Relaxed structures from a DFT study of SiGe (F-43m) with Al on 0.926% of the Si sites (2.2×10²⁰ cm⁻³); ordered alloy, periodic array of neutral dopants, at the undoped r2SCAN lattice

They can include metastable forms, forms that only their symmetry keeps from distorting, and reference structures, such as a clean host or a free molecule. Many lattices were held, and may come from another functional.

A doped cell (1 Al, 108 Ge and 107 Si atoms), relaxed in r2SCAN on the undoped crystal's lattice:
216
Lattice="16.6404 0 0 0 16.6404 0 0 0 16.6404" pbc="T T T"
Ge 5.549 0 0
Ge 16.638 0.002 0.002
Ge 2.772 2.773 0.001
Ge 13.864 2.776 0.011
Ge 5.548 5.548 0.001
Ge 11.097 5.544 0.011
Ge 2.772 8.32 0
Ge 8.322 8.318 0.002
Ge 0 11.092 0
Ge 5.548 11.092 0
Ge 11.093 11.092 0.001
Ge 2.772 13.868 0
Ge 8.321 13.869 0
Ge 13.868 13.869 0.001
Si 1.382 1.391 1.391
Si 6.935 1.386 1.386
Si 12.46 1.38 1.38
Si 9.7 4.14 1.38
Si 4.16 4.16 1.387
Si 15.261 4.18 1.38
Si 1.385 6.934 1.386
Si 6.939 6.929 1.391
Si 12.5 6.941 1.38
Si 4.16 9.706 1.387
Si 9.711 9.702 1.391
Si 15.254 9.705 1.386
Si 1.386 12.48 1.387
Si 6.934 12.48 1.387
Si 12.48 12.48 1.387
Si 4.16 15.255 1.387
Si 9.707 15.255 1.386
Si 15.249 15.259 1.391
Ge 2.772 0.001 2.773
Ge 13.864 0.011 2.776
Ge 5.548 2.774 2.774
Ge 11.072 2.752 2.752
Ge 16.63 2.776 2.776
Ge 2.772 5.546 2.774
Ge 8.331 5.544 2.776
Ge 13.889 5.568 2.752
Ge 0.011 8.332 2.778
Ge 5.548 8.319 2.773
Ge 11.097 8.309 2.776
Ge 2.778 11.098 2.773
Ge 8.321 11.092 2.773
Ge 13.866 11.093 2.774
Ge -0.001 13.869 2.773
Ge 5.542 13.863 2.773
Ge 11.094 13.868 2.774
Ge 8.309 16.629 2.778
Si 9.7 1.38 4.14
Si 15.261 6.941 4.14
Si 4.16 1.387 4.16
Si 15.261 1.38 4.18
Si 1.383 4.16 4.16
Si 6.937 4.16 4.16
Al 12.48 4.16 4.16
Si 4.16 6.933 4.16
Si 9.7 6.941 4.18
Si 1.395 9.715 4.16
Si 6.925 9.715 4.16
Si 12.48 9.703 4.16
Si 4.16 12.48 4.16
Si 9.707 12.48 4.16
Si 15.253 12.48 4.16
Si 1.395 15.246 4.16
Si 6.925 15.246 4.16
Si 12.48 15.258 4.16
Ge 5.548 0.001 5.548
Ge 11.097 0.011 5.544
Ge 2.772 2.774 5.546
Ge 8.331 2.776 5.544
Ge 5.548 5.546 5.546
Ge 16.63 5.544 5.544
Ge 2.772 8.319 5.548
Ge 8.309 8.332 5.543
Ge 13.864 8.309 5.544
Ge -0.001 11.092 5.548
Ge 5.542 11.098 5.547
Ge 11.094 11.093 5.546
Ge 2.778 13.863 5.547
Ge 8.321 13.869 5.548
Ge 13.866 13.868 5.546
Ge 0.011 16.629 5.543
Ge 13.889 2.752 5.568
Ge 11.072 5.568 5.568
Si 1.385 1.386 6.934
Si 6.939 1.391 6.929
Si 12.5 1.38 6.941
Si 15.261 4.14 6.941
Si 4.16 4.16 6.933
Si 9.7 4.18 6.941
Si 1.382 6.929 6.929
Si 6.935 6.934 6.934
Si 12.46 6.941 6.941
Si 4.16 9.706 6.934
Si 9.707 9.705 6.934
Si 15.249 9.702 6.929
Si 1.386 12.48 6.934
Si 6.934 12.48 6.934
Si 12.48 12.48 6.933
Si 4.16 15.255 6.934
Si 9.711 15.259 6.929
Si 15.254 15.255 6.934
Ge 2.772 0 8.32
Ge 8.322 0.002 8.318
Ge 0.011 2.778 8.332
Ge 5.548 2.773 8.319
Ge 11.097 2.776 8.309
Ge 2.772 5.548 8.319
Ge 8.309 5.543 8.332
Ge 13.864 5.544 8.309
Ge 5.549 8.32 8.32
Ge 11.098 8.332 8.332
Ge 16.638 8.318 8.318
Ge 2.772 11.092 8.32
Ge 8.321 11.092 8.32
Ge 13.868 11.092 8.319
Ge 0 13.869 8.32
Ge 5.548 13.868 8.32
Ge 11.093 13.869 8.319
Ge 13.863 16.629 8.332
Si 4.16 1.387 9.706
Si 9.711 1.391 9.702
Si 15.254 1.386 9.705
Si 1.395 4.16 9.715
Si 6.925 4.16 9.715
Si 12.48 4.16 9.703
Si 4.16 6.934 9.706
Si 9.707 6.934 9.705
Si 15.249 6.929 9.702
Si 1.385 9.705 9.705
Si 6.934 9.707 9.707
Si 12.48 9.715 9.715
Si 4.16 12.48 9.706
Si 9.707 12.48 9.706
Si 15.254 12.48 9.706
Si 12.48 15.246 9.715
Si 1.386 15.254 9.707
Si 6.935 15.255 9.705
Ge 0 0 11.092
Ge 5.548 0 11.092
Ge 11.093 0.001 11.092
Ge 2.778 2.773 11.098
Ge 8.321 2.773 11.092
Ge 13.866 2.774 11.093
Ge -0.001 5.548 11.092
Ge 5.542 5.547 11.098
Ge 11.094 5.546 11.093
Ge 2.772 8.32 11.092
Ge 8.321 8.32 11.092
Ge 13.868 8.319 11.092
Ge 0 11.092 11.092
Ge 5.546 11.094 11.094
Ge 11.094 11.098 11.098
Ge 2.774 13.867 11.094
Ge 8.32 13.868 11.092
Ge 13.867 13.863 11.098
Si 1.386 1.387 12.48
Si 6.934 1.387 12.48
Si 12.48 1.387 12.48
Si 4.16 4.16 12.48
Si 9.707 4.16 12.48
Si 15.253 4.16 12.48
Si 1.386 6.934 12.48
Si 6.934 6.934 12.48
Si 12.48 6.933 12.48
Si 4.16 9.706 12.48
Si 9.707 9.706 12.48
Si 15.254 9.706 12.48
Si 1.386 12.48 12.48
Si 6.934 12.48 12.48
Si 12.48 12.48 12.48
Si 4.16 15.254 12.48
Si 9.707 15.255 12.48
Si 15.254 15.255 12.48
Ge 2.772 0 13.868
Ge 8.321 0 13.869
Ge 13.868 0.001 13.869
Ge -0.001 2.773 13.869
Ge 5.542 2.773 13.863
Ge 11.094 2.774 13.868
Ge 2.778 5.547 13.863
Ge 8.321 5.548 13.869
Ge 13.866 5.546 13.868
Ge 0 8.32 13.869
Ge 5.548 8.32 13.868
Ge 11.093 8.319 13.869
Ge 2.774 11.094 13.867
Ge 8.32 11.092 13.868
Ge 13.867 11.098 13.863
Ge 0 13.868 13.868
Ge 5.546 13.867 13.867
Ge 11.094 13.863 13.863
Si 1.395 4.16 15.246
Si 6.925 4.16 15.246
Si 12.48 9.715 15.246
Si 12.48 15.246 15.246
Si 4.16 1.387 15.255
Si 9.707 1.386 15.255
Si 15.249 1.391 15.259
Si 12.48 4.16 15.258
Si 4.16 6.934 15.255
Si 9.711 6.929 15.259
Si 15.254 6.934 15.255
Si 1.386 9.707 15.254
Si 6.935 9.705 15.255
Si 4.16 12.48 15.254
Si 9.707 12.48 15.255
Si 15.254 12.48 15.255
Si 1.385 15.255 15.255
Si 6.934 15.254 15.254
Ge 8.309 2.778 16.629
Ge 0.011 5.543 16.629
Ge 13.863 8.332 16.629
Ge 11.098 16.629 16.629
